Relaxed structures: ScAlN2

Hydrostatic pressure was applied to ScAlN2. The atoms and the lattice relaxed at each pressure.

ScAlN2 (P3m1), at 4 GPa, relaxed in PBE (VASP):
{"group": "P3m1", "cell": {"a": 3.319, "c": 5.147}, "sites": [["Al", "1a", 0, 0, 0.0002], ["N", "1a", 0, 0, 0.3652], ["N", "1b", "1/3", "2/3", 0.906], ["Sc", "1b", "1/3", "2/3", 0.4886]]}

ScAlN2 (P3m1), at 8 GPa, relaxed in PBE (VASP):
{"group": "P3m1", "cell": {"a": 3.303, "c": 5.08}, "sites": [["Al", "1a", 0, 0, 0.9987], ["N", "1a", 0, 0, 0.3664], ["N", "1b", "1/3", "2/3", 0.9075], ["Sc", "1b", "1/3", "2/3", 0.4875]]}

ScAlN2 (P3m1), at 12 GPa, relaxed in PBE (VASP):
{"group": "P3m1", "cell": {"a": 3.294, "c": 4.997}, "sites": [["Al", "1a", 0, 0, 0.9965], ["N", "1a", 0, 0, 0.3685], ["N", "1b", "1/3", "2/3", 0.9097], ["Sc", "1b", "1/3", "2/3", 0.4853]]}

ScAlN2 (P3m1), at 16 GPa, relaxed in PBE (VASP):
{"group": "P3m1", "cell": {"a": 3.455, "c": 4.268}, "sites": [["Al", "1a", 0, 0, 0.9403], ["N", "1a", 0, 0, 0.4397], ["N", "1b", "1/3", "2/3", 0.9399], ["Sc", "1b", "1/3", "2/3", 0.4401]]}
